KP3O8 (C2/m)

KP3O8 was derived from AgP3O8 (C2/m) by replacing Ag by K.

VASP relaxed the cell in r2SCAN, with PBE PAW potentials (O, P, K_sv), a 520 eV cutoff, Gaussian smearing of 0.02 eV. A copy was also relaxed with the hybrid HSE06 (VASP) and PBEsol (VASP).

Computing times, on virtual CPUs of a shared Intel Xeon server
Method | k-points | One run
r2SCAN (VASP) | 6×6×3 | 4.2 min on 1 CPU
PBEsol (VASP) | 6×6×3 | 92 s on 1 CPU
SCAN+rVV10 (VASP) | 6×6×3 | 4 min on 2 CPUs
TPSS (VASP) | 6×6×3 | 3.1 min on 2 CPUs
HSE06 (VASP) | 3×3×2 | 8.7 min on 2 CPUs
DD-r2SCANH (VASP) | 4×4×2 | 2.9 min on 12 CPUs
One run is the wall time to compute the 12-atom cell from scratch, at fixed geometry with those k-points, plus any analysis of its bands, orbitals and charges, which differs between methods. One run of DD-r2SCANH (VASP) leaves out the run for its permittivity. Semilocal runs correct the energies, forces and stresses of HSE06 (VASP) for a coarse k-mesh, and a single run's time leaves them out.

The formation energy's elemental references include orthorhombic P. Optical values are for the mean permittivity over polarisations, from direct transitions, broadened by 0.1 eV or more, and lack excitons, local fields and phonons. They have a k-mesh of their own (12×12×6), which can leave them a few per cent off. For HSE06 they come from its own bands, often on a coarser mesh. The onset of absorption is not the band gap. In tests on known crystals, it was typically 23% too low in PBEsol and 8% too low in r2SCAN, but 9% too high with the hybrid HSE06. In tests on transparent crystals, the index at 589 nm was typically 11% too high in PBEsol and 6% too high in r2SCAN, and 3 or 4% off with the hybrid HSE06. The HSE06 k-mesh is coarse, which can put its gap about 0.1 eV off.

{"space_group": "C2/m (No. 12)", "abc_angstrom": [7.619, 4.843, 7.957], "angles": [90, 94.83, 90], "sites": [["O", "4i", 0.2176, 0, 0.5403], ["O", "4i", 0.6819, 0, 0.1406], ["O", "8j", 0.0166, 0.2432, 0.3481], ["P", "2c", 0, 0, 0.5], ["P", "4i", 0.6334, 0, 0.3154], ["K", "2a", 0, 0, 0]]}

Property | r2SCAN | HSE06 | PBEsol
Band gap (eV) | 5.65 | 7.00 | 4.70
Formation energy (eV/atom) | −2.298 | −2.238 | −2.199
Volume per atom (Å³) | 12.19 | 12.53 | 12.36
Onset of strong absorption (10 per μm), in eV | 7.60 | 8.94 | 6.59
Reflectance at 589 nm (%) | 5.7 | 4.7 | 6.8
Refractive index at 589 nm | 1.62 | 1.55 | 1.70

In r2SCAN the gap is indirect; the valence edge is mainly O p; the conduction edge is mainly P s and O s. The hybrid DD-r2SCANH in the program VASP disagrees on the band gap, giving 9.43 eV.

At 0 K, PBEsol finds it unstable, with imaginary vibration at the zone centre (down to 39i cm⁻¹).